Relaxed structures: Tl2ZnBr4

In Tl2ZnBr4, every Br atom was replaced by Cl or I. Each began in the structure of Tl2ZnBr4, and the atoms and the lattice relaxed within its symmetry.

Tl2ZnI4 (P21), relaxed in PBE (GPAW):
{"group": "P2_1", "cell": {"a": 7.981, "b": 8.315, "c": 9.551, "beta": 107.62}, "sites": [["I", "2a", 0.0224, 0.7588, 0.2667], ["I", "2a", 0.0373, 0.761, 0.7518], ["I", "2a", 0.411, 0.0699, 0.0787], ["I", "2a", 0.4197, 0.0614, 0.625], ["Tl", "2a", 0.2338, 0.4762, 0.0546], ["Tl", "2a", 0.2446, 0.4556, 0.5601], ["Zn", "2a", 0.2224, 0.0298, 0.8021]]}

Tl2ZnCl4 (P21), held on the lattice of Tl2ZnBr4, relaxed in PBE (GPAW):
{"group": "P2_1", "cell": {"a": 7.511, "b": 7.732, "c": 9.255, "beta": 108.35}, "sites": [["Cl", "2a", 0.019, 0.2478, 0.7234], ["Cl", "2a", 0.0663, 0.7776, 0.7475], ["Cl", "2a", 0.4056, 0.07, 0.0467], ["Cl", "2a", 0.4393, 0.0606, 0.6538], ["Tl", "2a", 0.2266, 0.4853, 0.0274], ["Tl", "2a", 0.2483, 0.4434, 0.5394], ["Zn", "2a", 0.239, 0.028, 0.7957]]}
